Triclinic V2MoO8 from first principles

V2MoO8 was built from V2MoO8 (Cmm2) by rearranging the V and Mo atoms into a pattern of space group P1.

Structure relaxed by r2SCAN in the program VASP. Also run on that structure: the hybrid HSE06 (Quantum ESPRESSO).

Computing times, on virtual CPUs of a shared Intel Xeon server
Method | k-points | One run
r2SCAN (VASP) | 4×4×2 | not given
r2SCAN (GPAW) | 4×4×2 | 42 min on 8 CPUs
mTASK (VASP) | 4×4×2 | not given
HSE06 (Quantum ESPRESSO) | 2×2×1 | not given
One run is the wall time to compute the 22-atom cell from scratch, at fixed geometry with those k-points, plus any analysis of its bands, orbitals and charges, which differs between methods.

The crystal is triclinic (P1). Its primitive cell in POSCAR format:
V2MoO8
1.0
-3.6115 -0.0001 3.9404
3.6413 -0.0007 3.9662
1.8123 9.756 0.0061
O V Mo
16 4 2
Direct
0.2649 0.333 0.0004
0.8608 0.7469 0.0012
0.7676 0.2497 0.9996
0.3376 0.8341 0.9969
0.5953 0.5091 0.1934
0.0931 0.9964 0.1934
0.4981 0.599 0.8019
0.9957 0.0988 0.8106
0.8902 0.7166 0.3763
0.392 0.2184 0.3715
0.6988 0.894 0.6255
0.1992 0.405 0.625
0.6848 0.4072 0.5819
0.1919 0.9088 0.5835
0.3946 0.6967 0.4188
0.8966 0.199 0.416
0.5929 0.4243 0.3679
0.0936 0.9198 0.367
0.4075 0.607 0.6277
0.0426 0.9722 0.009
0.9136 0.1088 0.6329
0.5255 0.4922 0.9997

Property | Method and value
Band gap (eV) | r2SCAN gives 1.41, HSE06 gives 2.40
Formation energy (eV/atom) | r2SCAN gives −2.330
Volume per atom (Å³) | r2SCAN gives 12.71
Harmonic-mean electron mass (m_e) | r2SCAN gives 1.002

In r2SCAN the gap is direct in this ordered cell; the valence edge is mainly O p; the conduction edge is mainly V d and Mo d. The machine-learned potential MACE-MPA-0 disagrees on the volume per atom, giving 13.88 Å³. The hybrid M05-2X in the program VASP has no result, as it failed a test of convergence.

A sample of this composition has been made, with a cell that fits C2 (Eick et al., 1966).

At 0 K, the machine-learned potential MACE-MPA-0 finds no imaginary vibration at the zone centre.